Cubic TiTaMoCo from first principles

The starting structure is a calculated one from the Alexandria database (agm001294095).

Structure relaxed by r2SCAN in the program VASP. Also run on that structure: N12 (VASP). Relaxed separately: PBEsol (VASP) and the machine-learned potential SevenNet-0.

Computing times, on virtual CPUs of a shared Intel Xeon server
Method | k-points | One run
r2SCAN (VASP) | 10×10×10 | not given
r2SCAN (GPAW) | 10×10×10 | 2.3 min on 4 CPUs
PBEsol (VASP) | 10×10×10 | not given
N12 (VASP) | 10×10×10 | not given
SevenNet-0 | n/a | under 1 s on 1 CPU
One run is the wall time to compute the 4-atom cell from scratch, at fixed geometry with those k-points, plus any analysis of its bands, orbitals and charges, which differs between methods.

The properties listed below are for a state with no moment on Co. The Fermi velocity is from interpolated bands, which at times puts it 10 to 20% too low. N12 is a nonseparable gradient functional of the Minnesota family, fitted to molecules and solids. The density of states is a broadened average over interpolated bands, and can be 20% or more from the value at the Fermi level itself.

The crystal is cubic (F-43m). Its primitive cell in POSCAR format:
TiTaMoCo
1.0
0 3.0952 3.0952
3.0952 0 3.0952
3.0952 3.0952 0
Ti Co Mo Ta
1 1 1 1
Direct
0 0 0
0.25 0.25 0.25
0.75 0.75 0.75
0.5 0.5 0.5

Formation energy (eV/atom): r2SCAN gives −0.192, PBEsol gives −0.243, SevenNet-0 gives −0.301
Volume per atom (Å³): r2SCAN gives 14.83, PBEsol gives 14.48, SevenNet-0 gives 15.09
Bulk modulus (GPa): PBEsol gives 218, SevenNet-0 gives 217
Density of states at E_F (states/eV per atom): r2SCAN gives 0.50, PBEsol gives 0.55, N12 gives 0.60
Shear modulus (GPa): PBEsol gives 99, SevenNet-0 gives 40
Debye temperature from elasticity (K): PBEsol gives 410, SevenNet-0 gives 266
Highest phonon at Γ (cm⁻¹): PBEsol gives 259, SevenNet-0 gives 180
Mean Fermi velocity (10⁵ m/s): r2SCAN gives 3.1, PBEsol gives 3.2, N12 gives 3.1

It has no band gap in r2SCAN. With 13×13×13 k-points in place of 10×10×10, r2SCAN gives a density of states at E_F of 0.55 states/eV per atom. The force field EAM disagrees on the bulk modulus, giving 162 GPa.

At 0 K, PBEsol finds no imaginary vibration at the zone centre.